Relaxed structures: Sn6Ge5Si

In Sn6Ge5Si, one Sn atom in 24 (site 4 of 6) was replaced by Ga or Sb. All runs used one cell of 48 atoms, in which the atoms and the lattice relaxed.

Sn6Ge5Si (P3m1), relaxed in r2SCAN+D3(BJ):
{"group": "P3m1", "cell": {"a": 4.285, "c": 21.343}, "sites": [["Ge", "1a", 0, 0, 0.3554], ["Ge", "1a", 0, 0, 0.6905], ["Ge", "1a", 0, 0, 0.807], ["Ge", "1c", "2/3", "1/3", 0.6576], ["Ge", "1c", "2/3", "1/3", 0.84], ["Si", "1c", "2/3", "1/3", 0.1907], ["Sn", "1a", 0, 0, 0.0188], ["Sn", "1a", 0, 0, 0.1509], ["Sn", "1a", 0, 0, 0.4785], ["Sn", "1c", "2/3", "1/3", 0.3129], ["Sn", "1c", "2/3", "1/3", 0.5336], ["Sn", "1c", "2/3", "1/3", 0.9641]]}

Ga substituting for Sn (site 4 of 6) in Sn6Ge5Si (P3m1), 1 in 24, relaxed in r2SCAN:
{"group": "P3m1", "cell": {"a": 8.559, "c": 21.439}, "sites": [["Ga", "1a", 0, 0, 0.5346], ["Ge", "1a", 0, 0, 0.6498], ["Ge", "1a", 0, 0, 0.8406], ["Ge", "1c", "2/3", "1/3", 0.3573], ["Ge", "1c", "2/3", "1/3", 0.6887], ["Ge", "1c", "2/3", "1/3", 0.8052], ["Ge", "3d", 0, 0.5, 0.8399], ["Ge", "3d", 0.0009, 0.5005, 0.6549], ["Ge", "3d", 0.1652, 0.3303, 0.6888], ["Ge", "3d", 0.1659, 0.3318, 0.3575], ["Ge", "3d", 0.1663, 0.3326, 0.8053], ["Si", "1a", 0, 0, 0.191], ["Si", "3d", 0.0001, 0.5, 0.1924], ["Sn", "1a", 0, 0, 0.3129], ["Sn", "1a", 0, 0, 0.9645], ["Sn", "1c", "2/3", "1/3", 0.0201], ["Sn", "1c", "2/3", "1/3", 0.1523], ["Sn", "1c", "2/3", "1/3", 0.4803], ["Sn", "3d", 0.0005, 0.5003, 0.3149], ["Sn", "3d", 0.0072, 0.5036, 0.5312], ["Sn", "3d", 0.1559, 0.3118, 0.4805], ["Sn", "3d", 0.167, 0.334, 0.1518], ["Sn", "3d", 0.1671, 0.3341, 0.0198], ["Sn", "3d", 0.5002, 0.0003, 0.9638]]}

Ga substituting for Sn (site 4 of 6) in Sn6Ge5Si (P3m1), 1 in 24, relaxed in PBEsol:
{"group": "P3m1", "cell": {"a": 8.527, "c": 21.367}, "sites": [["Ga", "1a", 0, 0, 0.5369], ["Ge", "1a", 0, 0, 0.6518], ["Ge", "1a", 0, 0, 0.8395], ["Ge", "1c", "2/3", "1/3", 0.358], ["Ge", "1c", "2/3", "1/3", 0.6885], ["Ge", "1c", "2/3", "1/3", 0.8051], ["Ge", "3d", 0.0011, 0.5006, 0.6563], ["Ge", "3d", 0.1652, 0.3304, 0.6891], ["Ge", "3d", 0.1658, 0.3316, 0.3573], ["Ge", "3d", 0.1662, 0.3325, 0.8057], ["Ge", "3d", 0.5001, 0.0002, 0.8383], ["Si", "1a", 0, 0, 0.1904], ["Si", "3d", 0, 0.5, 0.1924], ["Sn", "1a", 0, 0, 0.3122], ["Sn", "1a", 0, 0, 0.9636], ["Sn", "1c", "2/3", "1/3", 0.0202], ["Sn", "1c", "2/3", "1/3", 0.1522], ["Sn", "1c", "2/3", "1/3", 0.4812], ["Sn", "3d", 0.0091, 0.5046, 0.5322], ["Sn", "3d", 0.1549, 0.3097, 0.4802], ["Sn", "3d", 0.1672, 0.3344, 0.1517], ["Sn", "3d", 0.1673, 0.3347, 0.0198], ["Sn", "3d", 0.5, 0, 0.3147], ["Sn", "3d", 0.5004, 0.0007, 0.9625]]}

Ga substituting for Sn (site 4 of 6) in Sn6Ge5Si (P3m1), 1 in 24, relaxed in r2SCAN+D3(BJ):
{"group": "P3m1", "cell": {"a": 8.518, "c": 21.357}, "sites": [["Ga", "1a", 0, 0, 0.5349], ["Ge", "1a", 0, 0, 0.65], ["Ge", "1a", 0, 0, 0.8407], ["Ge", "1c", "2/3", "1/3", 0.3573], ["Ge", "1c", "2/3", "1/3", 0.6887], ["Ge", "1c", "2/3", "1/3", 0.8052], ["Ge", "3d", 0.001, 0.5005, 0.655], ["Ge", "3d", 0.1651, 0.3303, 0.6889], ["Ge", "3d", 0.1659, 0.3318, 0.3575], ["Ge", "3d", 0.1663, 0.3326, 0.8054], ["Ge", "3d", 0.5, 0, 0.8398], ["Si", "1a", 0, 0, 0.1908], ["Si", "3d", 0.0001, 0.5001, 0.1924], ["Sn", "1a", 0, 0, 0.3127], ["Sn", "1a", 0, 0, 0.9646], ["Sn", "1c", "2/3", "1/3", 0.0203], ["Sn", "1c", "2/3", "1/3", 0.1523], ["Sn", "1c", "2/3", "1/3", 0.4803], ["Sn", "3d", 0.0005, 0.5003, 0.3148], ["Sn", "3d", 0.0076, 0.5038, 0.5312], ["Sn", "3d", 0.1557, 0.3113, 0.4803], ["Sn", "3d", 0.167, 0.3341, 0.1518], ["Sn", "3d", 0.1672, 0.3343, 0.02], ["Sn", "3d", 0.5002, 0.0005, 0.9637]]}

Sb substituting for Sn (site 4 of 6) in Sn6Ge5Si (P3m1), 1 in 24, relaxed in r2SCAN:
{"group": "P3m1", "cell": {"a": 8.631, "c": 21.371}, "sites": [["Ge", "1a", 0, 0, 0.6603], ["Ge", "1a", 0, 0, 0.8396], ["Ge", "1c", "2/3", "1/3", 0.3538], ["Ge", "1c", "2/3", "1/3", 0.6916], ["Ge", "1c", "2/3", "1/3", 0.8079], ["Ge", "3d", 0, 0.5, 0.8396], ["Ge", "3d", 0.1663, 0.3325, 0.355], ["Ge", "3d", 0.1664, 0.3327, 0.8069], ["Ge", "3d", 0.1678, 0.3356, 0.6902], ["Ge", "3d", 0.5006, 0.0011, 0.659], ["Sb", "1a", 0, 0, 0.5323], ["Si", "1a", 0, 0, 0.1901], ["Si", "3d", 0.0003, 0.5001, 0.1902], ["Sn", "1a", 0, 0, 0.3127], ["Sn", "1a", 0, 0, 0.9643], ["Sn", "1c", "2/3", "1/3", 0.018], ["Sn", "1c", "2/3", "1/3", 0.1508], ["Sn", "1c", "2/3", "1/3", 0.477], ["Sn", "3d", 0.0002, 0.5001, 0.9642], ["Sn", "3d", 0.0005, 0.5002, 0.3129], ["Sn", "3d", 0.1666, 0.3333, 0.0181], ["Sn", "3d", 0.1667, 0.3334, 0.1506], ["Sn", "3d", 0.171, 0.342, 0.4791], ["Sn", "3d", 0.5032, 0.0064, 0.5347]]}

Sb substituting for Sn (site 4 of 6) in Sn6Ge5Si (P3m1), 1 in 24, relaxed in PBEsol:
{"group": "P3m1", "cell": {"a": 8.592, "c": 21.312}, "sites": [["Ge", "1a", 0, 0, 0.6607], ["Ge", "1a", 0, 0, 0.8384], ["Ge", "1c", "2/3", "1/3", 0.353], ["Ge", "1c", "2/3", "1/3", 0.6918], ["Ge", "1c", "2/3", "1/3", 0.808], ["Ge", "3d", 0.0003, 0.5001, 0.8383], ["Ge", "3d", 0.1662, 0.3324, 0.3553], ["Ge", "3d", 0.1662, 0.3325, 0.8067], ["Ge", "3d", 0.1675, 0.335, 0.6899], ["Ge", "3d", 0.5008, 0.0015, 0.6602], ["Sb", "1a", 0, 0, 0.5328], ["Si", "1a", 0, 0, 0.1903], ["Si", "3d", 0.0003, 0.5001, 0.1903], ["Sn", "1a", 0, 0, 0.3128], ["Sn", "1a", 0, 0, 0.963], ["Sn", "1c", "2/3", "1/3", 0.0185], ["Sn", "1c", "2/3", "1/3", 0.151], ["Sn", "1c", "2/3", "1/3", 0.4762], ["Sn", "3d", 0.0004, 0.5002, 0.9629], ["Sn", "3d", 0.0012, 0.5006, 0.3128], ["Sn", "3d", 0.1666, 0.3332, 0.0187], ["Sn", "3d", 0.1667, 0.3334, 0.151], ["Sn", "3d", 0.1715, 0.343, 0.4794], ["Sn", "3d", 0.5039, 0.0078, 0.5358]]}

Sb substituting for Sn (site 4 of 6) in Sn6Ge5Si (P3m1), 1 in 24, relaxed in r2SCAN+D3(BJ):
{"group": "P3m1", "cell": {"a": 8.59, "c": 21.284}, "sites": [["Ge", "1a", 0, 0, 0.6603], ["Ge", "1a", 0, 0, 0.8395], ["Ge", "1c", "2/3", "1/3", 0.3537], ["Ge", "1c", "2/3", "1/3", 0.6916], ["Ge", "1c", "2/3", "1/3", 0.8079], ["Ge", "3d", 0, 0.5, 0.8395], ["Ge", "3d", 0.1663, 0.3325, 0.3551], ["Ge", "3d", 0.1664, 0.3327, 0.8069], ["Ge", "3d", 0.1678, 0.3356, 0.6901], ["Ge", "3d", 0.5006, 0.0012, 0.6591], ["Sb", "1a", 0, 0, 0.5324], ["Si", "1a", 0, 0, 0.1902], ["Si", "3d", 0.0003, 0.5001, 0.1902], ["Sn", "1a", 0, 0, 0.3127], ["Sn", "1a", 0, 0, 0.964], ["Sn", "1c", "2/3", "1/3", 0.0182], ["Sn", "1c", "2/3", "1/3", 0.1507], ["Sn", "1c", "2/3", "1/3", 0.4768], ["Sn", "3d", 0.0002, 0.5001, 0.9641], ["Sn", "3d", 0.0006, 0.5003, 0.3128], ["Sn", "3d", 0.1666, 0.3332, 0.0182], ["Sn", "3d", 0.1667, 0.3334, 0.1506], ["Sn", "3d", 0.1711, 0.3421, 0.4791], ["Sn", "3d", 0.5033, 0.0066, 0.5349]]}
